Crystal record: Rb2SnSeTe (P21/m)

Rb2SnSeTe was built from K2PbSeTe (P21/m) by replacing Pb by Sn, then replacing K by Rb.

Method
r2SCAN: meta-GGA DFT (VASP), gave the structure
HSE06: hybrid DFT (VASP), at the r2SCAN geometry

Computing times, on virtual CPUs of a shared Intel Xeon server
Method | k-points | One run
r2SCAN (VASP) | 3×6×3 | 5 min on 2 CPUs
mTASK (VASP) | 3×6×3 | 39 min on 1 CPU
r2SCAN50 (VASP) | 2×3×2 | 5.1 min on 8 CPUs
HSE06 (VASP) | 2×3×2 | 4 min on 8 CPUs
One run is the wall time to compute the 10-atom cell from scratch, at fixed geometry with those k-points, plus any analysis of its bands, orbitals and charges, which differs between methods.

In a related crystal, the onset of strong absorption (10 per μm) still moved on a denser k-mesh. Spin-orbit coupling is left out of the properties listed below, though the crystal holds Te. Optical values are for the mean permittivity over polarisations, from direct transitions, broadened by 0.1 eV or more, and lack excitons, local fields and phonons. They have a k-mesh of their own (4×8×4), which can leave them a few per cent off. For HSE06 they come from the transitions of r2SCAN, all moved by the difference between the direct gaps, which can jump by a few tenths of an eV where that gap changes its k-point or its bands. The onset of absorption is not the band gap. In tests on known crystals, it was typically 23% too low in PBEsol and 8% too low in r2SCAN, but 9% too high with the hybrid HSE06.

Structure
The crystal is monoclinic (P21/m). Its primitive cell in JSON:
{"lattice_angstrom": [[0.0, -1.9971, 9.2888], [4.56, 0.0, 0.0], [0.0, 10.1779, 0.0149]], "species": ["Rb", "Rb", "Rb", "Rb", "Se", "Se", "Te", "Te", "Sn", "Sn"], "fractional": [[0.1365, 0.75, 0.3881], [0.8635, 0.25, 0.6119], [0.2962, 0.75, 0.9012], [0.7038, 0.25, 0.0988], [0.7725, 0.75, 0.3514], [0.2275, 0.25, 0.6486], [0.6407, 0.75, 0.8017], [0.3593, 0.25, 0.1983], [0.5081, 0.75, 0.3781], [0.4919, 0.25, 0.6219]]}

Stability
At 0 K, the machine-learned potential PET-OMat-S finds no imaginary vibration in a supercell of 20 atoms.

Properties
Band gap (eV): r2SCAN gives 1.06, HSE06 gives 1.27
Formation energy (eV/atom): r2SCAN gives −0.976
Volume per atom (Å³): r2SCAN gives 43.12
Onset of strong absorption (10 per μm), in eV: r2SCAN gives 1.78, HSE06 gives 2.01

In r2SCAN the gap is indirect; the valence edge is mainly Te p and Sn s. r2SCAN50 typically makes a semiconductor's gap 2.2 eV too wide. The hybrid r2SCAN50 in the program VASP disagrees on the band gap, giving 3.08 eV. mTASK in the program VASP disagrees on the band gap, giving 1.63 eV.